Relaxed structures: In3GaSb4Se4Te8

In In3GaSb4Se4Te8, every In atom was replaced by Sc or As. Each began in the structure of In3GaSb4Se4Te8, and the atoms and the lattice relaxed within its symmetry.

In3GaSb4Se4Te8 (Pm), relaxed in vdW-DF2 (VASP) (doubtful: this method may have relaxed the cell to another structure than the given one):
{"group": "Pm", "cell": {"a": 8.024, "b": 4.305, "c": 20.724, "beta": 100.69}, "sites": [["Ga", "1a", 0.8391, 0, 0.3972], ["In", "1a", 0.3239, 0, 0.8984], ["In", "1b", 0.3381, 0.5, 0.4004], ["In", "1b", 0.8223, 0.5, 0.8976], ["Sb", "1a", 0.2161, 0, 0.6077], ["Sb", "1a", 0.7155, 0, 0.0856], ["Sb", "1b", 0.2157, 0.5, 0.0888], ["Sb", "1b", 0.7249, 0.5, 0.6081], ["Se", "1a", 0.8907, 0, 0.6819], ["Se", "1a", 0.9443, 0, 0.9944], ["Se", "1b", 0.3834, 0.5, 0.6808], ["Se", "1b", 0.4447, 0.5, 0.9946], ["Te", "1a", 0.1076, 0, 0.3281], ["Te", "1a", 0.3946, 0, 0.1756], ["Te", "1a", 0.4576, 0, 0.5068], ["Te", "1a", 0.6023, 0, 0.824], ["Te", "1b", 0.1033, 0.5, 0.8248], ["Te", "1b", 0.6297, 0.5, 0.3298], ["Te", "1b", 0.8939, 0.5, 0.1726], ["Te", "1b", 0.9521, 0.5, 0.5027]]}

Sc3GaSb4Se4Te8 (Pm), relaxed in vdW-DF2 (VASP) (doubtful: this method may have relaxed the cell to another structure than the given one):
{"group": "Pm", "cell": {"a": 7.467, "b": 4.29, "c": 21.338, "beta": 97.73}, "sites": [["Ga", "1a", 0.8173, 0, 0.3634], ["Sb", "1a", 0.2094, 0, 0.5949], ["Sb", "1a", 0.6969, 0, 0.0834], ["Sb", "1b", 0.1962, 0.5, 0.0837], ["Sb", "1b", 0.7077, 0.5, 0.6235], ["Sc", "1a", 0.2965, 0, 0.9086], ["Sc", "1b", 0.2921, 0.5, 0.4268], ["Sc", "1b", 0.7945, 0.5, 0.9084], ["Se", "1a", 0.8934, 0, 0.6878], ["Se", "1a", 0.9904, 0, 0.9853], ["Se", "1b", 0.3938, 0.5, 0.6777], ["Se", "1b", 0.4908, 0.5, 0.985], ["Te", "1a", 0.1459, 0, 0.3306], ["Te", "1a", 0.3955, 0, 0.1675], ["Te", "1a", 0.4935, 0, 0.503], ["Te", "1a", 0.5997, 0, 0.8349], ["Te", "1b", 0.1005, 0.5, 0.835], ["Te", "1b", 0.5964, 0.5, 0.3346], ["Te", "1b", 0.8954, 0.5, 0.1672], ["Te", "1b", 0.994, 0.5, 0.4987]]}

GaAs3Sb4Se4Te8 (Pm), relaxed in vdW-DF2 (VASP):
{"group": "Pm", "cell": {"a": 7.524, "b": 4.284, "c": 20.805, "beta": 97.93}, "sites": [["As", "1a", 0.3116, 0, 0.9026], ["As", "1b", 0.3235, 0.5, 0.4066], ["As", "1b", 0.8102, 0.5, 0.9032], ["Ga", "1a", 0.8438, 0, 0.3997], ["Sb", "1a", 0.209, 0, 0.602], ["Sb", "1a", 0.7008, 0, 0.0799], ["Sb", "1b", 0.2016, 0.5, 0.083], ["Sb", "1b", 0.7051, 0.5, 0.6135], ["Se", "1a", 0.876, 0, 0.6878], ["Se", "1a", 0.9815, 0, 0.9902], ["Se", "1b", 0.3771, 0.5, 0.6805], ["Se", "1b", 0.4857, 0.5, 0.9902], ["Te", "1a", 0.1269, 0, 0.3251], ["Te", "1a", 0.3933, 0, 0.1707], ["Te", "1a", 0.4818, 0, 0.5078], ["Te", "1a", 0.5968, 0, 0.8257], ["Te", "1b", 0.0996, 0.5, 0.8267], ["Te", "1b", 0.6158, 0.5, 0.3352], ["Te", "1b", 0.8912, 0.5, 0.1698], ["Te", "1b", 0.9689, 0.5, 0.4998]]}

GaAs3Sb4Se4Te8 (Pm), held on the lattice of In3GaSb4Se4Te8, relaxed in rev-vdW-DF2 (VASP):
{"group": "Pm", "cell": {"a": 7.344, "b": 4.199, "c": 19.433, "beta": 99.23}, "sites": [["As", "1a", 0.301, 0, 0.9025], ["As", "1b", 0.3089, 0.5, 0.4078], ["As", "1b", 0.8008, 0.5, 0.9031], ["Ga", "1a", 0.8275, 0, 0.3999], ["Sb", "1a", 0.2095, 0, 0.6048], ["Sb", "1a", 0.7006, 0, 0.0794], ["Sb", "1b", 0.2024, 0.5, 0.0811], ["Sb", "1b", 0.7049, 0.5, 0.6121], ["Se", "1a", 0.8893, 0, 0.6904], ["Se", "1a", 0.9909, 0, 0.9884], ["Se", "1b", 0.3896, 0.5, 0.686], ["Se", "1b", 0.4942, 0.5, 0.9881], ["Te", "1a", 0.1129, 0, 0.3233], ["Te", "1a", 0.4062, 0, 0.1736], ["Te", "1a", 0.4874, 0, 0.5069], ["Te", "1a", 0.593, 0, 0.8228], ["Te", "1b", 0.0951, 0.5, 0.8235], ["Te", "1b", 0.6044, 0.5, 0.3334], ["Te", "1b", 0.9037, 0.5, 0.1728], ["Te", "1b", 0.9776, 0.5, 0.5002]]}
